Relaxed structures: NiAs

Hydrostatic pressure was applied to NiAs. The atoms and the lattice relaxed at each pressure.

NiAs (P63/mmc), relaxed in LDA (GPAW):
{"group": "P6_3/mmc", "cell": {"a": 3.573, "c": 4.895}, "sites": [["As", "2c", "1/3", "2/3", 0.25], ["Ni", "2a", 0, 0, 0]]}

NiAs (P63/mmc), at 2 GPa, relaxed in PBEsol (VASP):
{"group": "P6_3/mmc", "cell": {"a": 3.586, "c": 4.926}, "sites": [["As", "2c", "1/3", "2/3", 0.25], ["Ni", "2a", 0, 0, 0]]}

NiAs (P63/mmc), at 2 GPa, relaxed in r2SCAN (VASP):
{"group": "P6_3/mmc", "cell": {"a": 3.588, "c": 4.985}, "sites": [["As", "2c", "1/3", "2/3", 0.25], ["Ni", "2a", 0, 0, 0]]}

NiAs (P63/mmc), at 2 GPa, relaxed in LDA (SIESTA):
{"group": "P6_3/mmc", "cell": {"a": 3.57, "c": 4.907}, "sites": [["As", "2c", "1/3", "2/3", 0.25], ["Ni", "2a", 0, 0, 0]]}

NiAs (P63/mmc), at 4 GPa, relaxed in PBEsol (VASP):
{"group": "P6_3/mmc", "cell": {"a": 3.571, "c": 4.907}, "sites": [["As", "2c", "1/3", "2/3", 0.25], ["Ni", "2a", 0, 0, 0]]}

NiAs (P63/mmc), at 4 GPa, relaxed in LDA (GPAW):
{"group": "P6_3/mmc", "cell": {"a": 3.545, "c": 4.861}, "sites": [["As", "2c", "1/3", "2/3", 0.25], ["Ni", "2a", 0, 0, 0]]}

NiAs (P63/mmc), at 4 GPa, relaxed in r2SCAN (VASP):
{"group": "P6_3/mmc", "cell": {"a": 3.573, "c": 4.964}, "sites": [["As", "2c", "1/3", "2/3", 0.25], ["Ni", "2a", 0, 0, 0]]}

NiAs (P63/mmc), at 8 GPa, relaxed in PBEsol (VASP):
{"group": "P6_3/mmc", "cell": {"a": 3.545, "c": 4.873}, "sites": [["As", "2c", "1/3", "2/3", 0.25], ["Ni", "2a", 0, 0, 0]]}

NiAs (P63/mmc), at 8 GPa, relaxed in LDA (GPAW):
{"group": "P6_3/mmc", "cell": {"a": 3.52, "c": 4.83}, "sites": [["As", "2c", "1/3", "2/3", 0.25], ["Ni", "2a", 0, 0, 0]]}

NiAs (P63/mmc), at 8 GPa, relaxed in r2SCAN (VASP):
{"group": "P6_3/mmc", "cell": {"a": 3.547, "c": 4.925}, "sites": [["As", "2c", "1/3", "2/3", 0.25], ["Ni", "2a", 0, 0, 0]]}
